Relaxed structures: GaAl2AsSb2

One point defect at a time was put into GaAl2AsSb2: Al vacancy; Ga-on-As antisite. The perfect cell has 30 atoms. Its lattice was held, and the atoms relaxed.

GaAl2AsSb2 (Cm), relaxed in r2SCAN (VASP):
{"group": "Cm", "cell": {"a": 7.352, "b": 12.74, "c": 4.255, "beta": 125.36}, "sites": [["Al", "4b", 0.0115, 0.3433, 0.0116], ["As", "2a", 0.2518, 0.5, 0.2517], ["Ga", "2a", 0.4791, 0.5, 0.979], ["Sb", "4b", 0.248, 0.1652, 0.2481]]}

GaAl2AsSb2 (Cm), relaxed in PBEsol (VASP):
{"group": "Cm", "cell": {"a": 7.337, "b": 12.716, "c": 4.247, "beta": 125.37}, "sites": [["Al", "4b", 0.0113, 0.3434, 0.0113], ["As", "2a", 0.2534, 0.5, 0.2533], ["Ga", "2a", 0.4792, 0.5, 0.9793], ["Sb", "4b", 0.2474, 0.1651, 0.2474]]}

A neutral Al vacancy in GaAl2AsSb2 (Cm), 30-atom cell, relaxed in r2SCAN (VASP):
29
Lattice="-6.382 6.37 -2.9981 6.382 6.37 2.9981 8.5093 0 -5.9962" pbc="T T T"
Al 4.309 8.39 -5.969
Al 8.418 8.372 -5.976
Al 4.302 4.37 -5.935
Sb 4.277 2.082 -4.523
Sb 8.512 2.122 -4.492
As -4.296 6.365 -4.46
As 0.016 6.354 -4.461
As 4.297 6.393 -4.509
As 8.52 6.372 -4.487
Sb 8.501 10.64 -4.519
Sb 4.138 10.653 -4.512
Ga 10.692 6.373 -3.183
Ga 2.197 6.346 -3.104
Ga 6.39 6.317 -3.096
Ga -2.127 6.41 -3.089
Al 2.171 1.998 -2.902
Al 6.373 2.025 -2.886
Al 1.941 10.741 -2.914
Al 6.336 10.738 -2.933
Sb -2.164 8.663 -1.677
Sb -2.013 4.267 -1.502
Sb 2.11 8.471 -1.496
Sb 6.383 8.477 -1.484
Sb 2.519 4.244 -1.418
Sb 6.011 4.258 -1.432
Al 0.186 4.376 0.079
Al 4.255 8.312 0.125
As 4.222 6.218 1.403
Ga 6.272 6.382 2.837

A neutral Al vacancy in GaAl2AsSb2 (Cm), 30-atom cell, relaxed in PBEsol (VASP):
29
Lattice="-6.3701 6.3578 -2.9914 6.3701 6.3578 2.9914 8.4934 0 -5.9827" pbc="T T T"
Al 4.325 8.372 -5.982
Al 8.38 8.359 -5.976
Al 4.298 4.357 -5.916
Sb 4.282 2.068 -4.505
Sb 8.492 2.112 -4.492
As 4.298 6.383 -4.488
As 8.49 6.359 -4.47
Sb 4.122 10.633 -4.524
Sb 8.481 10.621 -4.514
As 0.021 6.339 -4.436
As -4.288 6.355 -4.438
Ga 10.679 6.363 -3.201
Ga 2.198 6.318 -3.085
Ga 6.378 6.281 -3.064
Ga -2.12 6.417 -3.071
Al 2.17 2.012 -2.882
Al 1.94 10.721 -2.916
Al 6.315 10.716 -2.934
Al 6.374 2.042 -2.849
Sb -2.16 8.733 -1.747
Sb -2.01 4.262 -1.501
Sb 2.103 8.451 -1.494
Sb 6.37 8.457 -1.479
Sb 2.559 4.24 -1.362
Sb 5.951 4.252 -1.359
Al 0.193 4.367 0.068
Al 4.247 8.285 0.135
As 4.206 6.128 1.343
Ga 6.245 6.366 2.812

A neutral Ga-on-As antisite in GaAl2AsSb2 (Cm), 30-atom cell, relaxed in r2SCAN (VASP):
30
Lattice="-6.382 6.37 -2.9981 6.382 6.37 2.9981 8.5093 0 -5.9962" pbc="T T T"
Al 4.25 4.362 -5.902
Al 8.508 4.371 -5.897
Al 4.25 8.378 -5.902
Al 8.508 8.369 -5.897
Sb 4.249 2.079 -4.511
Sb 8.526 2.083 -4.517
As -4.204 6.37 -4.473
As 0.018 6.37 -4.481
As 4.232 6.37 -4.479
As 8.458 6.37 -4.458
Sb 4.249 10.661 -4.511
Sb 8.526 10.657 -4.517
Ga 10.629 6.37 -3.213
Ga -2.092 6.37 -3.131
Ga 2.13 6.37 -3.108
Ga 6.342 6.37 -3.115
Al 2.126 1.987 -2.929
Al 6.392 1.981 -2.95
Al 2.126 10.753 -2.929
Al 6.392 10.759 -2.95
Sb -2.129 4.285 -1.492
Sb 2.119 4.26 -1.505
Sb 6.383 4.255 -1.52
Sb -2.129 8.455 -1.492
Sb 2.119 8.48 -1.505
Sb 6.383 8.485 -1.52
Al 4.255 4.331 0.072
Al 4.255 8.409 0.072
Ga 4.257 6.37 1.537
Ga 6.386 6.37 2.78

A neutral Ga-on-As antisite in GaAl2AsSb2 (Cm), 30-atom cell, relaxed in PBEsol (VASP):
30
Lattice="-6.3701 6.3578 -2.9914 6.3701 6.3578 2.9914 8.4934 0 -5.9827" pbc="T T T"
Al 4.243 4.347 -5.889
Al 8.491 4.363 -5.885
Al 4.243 8.368 -5.889
Al 8.491 8.353 -5.885
Sb 4.239 2.068 -4.503
Sb 8.512 2.075 -4.513
As 0.022 6.358 -4.46
As 4.222 6.358 -4.466
Sb 4.239 10.648 -4.503
Sb 8.512 10.64 -4.513
As -4.197 6.358 -4.45
As 8.444 6.358 -4.44
Ga 10.612 6.358 -3.204
Ga -2.083 6.358 -3.12
Ga 2.128 6.358 -3.096
Ga 6.326 6.358 -3.115
Al 2.116 1.981 -2.922
Al 6.38 1.976 -2.944
Al 2.116 10.734 -2.922
Al 6.38 10.74 -2.944
Sb 6.37 4.249 -1.526
Sb -2.126 4.27 -1.498
Sb 2.117 4.251 -1.505
Sb -2.126 8.445 -1.498
Sb 2.117 8.465 -1.505
Sb 6.37 8.467 -1.526
Al 4.249 4.343 0.073
Al 4.249 8.373 0.073
Ga 4.249 6.358 1.55
Ga 6.373 6.358 2.777
